SnSbF (P-6m2)

SnSbF was derived from SnAsF (P3m1; itself made from SnS2 by substitution) by replacing As by Sb.

How was it computed?
Structure relaxed by PBE+D3(BJ) in the program VASP.

Computing times, on virtual CPUs of a shared server
Method | k-points | One run
PBE+D3(BJ) (VASP) | 11×11×8 | 80 s on 1 CPU
One run is the wall time to compute the 3-atom cell from scratch, at fixed geometry with those k-points, plus any analysis of its bands, orbitals and charges, which differs between methods.

The cell's proportions changed by 64% as it relaxed. A machine-learned potential finds that this structure, once disturbed, distorts and gains at least 91 meV per atom. The density of states is a broadened average over interpolated bands, and can be 20% or more from the value at the Fermi level itself. In a related crystal, the mean Fermi velocity still moved on a denser k-mesh. The Fermi velocity is from interpolated bands, which at times puts it 10 to 20% too low.

Where are the atoms?
data_SnSbF
_symmetry_space_group_name_H-M 'P-6m2'
_symmetry_Int_Tables_number 187
_cell_length_a 4.607
_cell_length_b 4.607
_cell_length_c 3.31
_cell_angle_alpha 90
_cell_angle_beta 90
_cell_angle_gamma 120
loop_
_atom_site_label
_atom_site_fract_x
_atom_site_fract_y
_atom_site_fract_z
F1 0.6667 0.3333 0.5
Sb1 0.3333 0.6667 0
Sn1 0 0 0.5

What does the calculation predict?
Property | PBE+D3(BJ)
Formation energy (eV/atom) | −0.806
Volume per atom (Å³) | 20.28
Density of states at E_F (states/eV per atom) | 0.45
Mean Fermi velocity (10⁵ m/s) | 7.3

It has no band gap in PBE+D3(BJ). Local-orbital optB88-vdW in the program CP2K disagrees on the volume per atom, giving 22.08 Å³.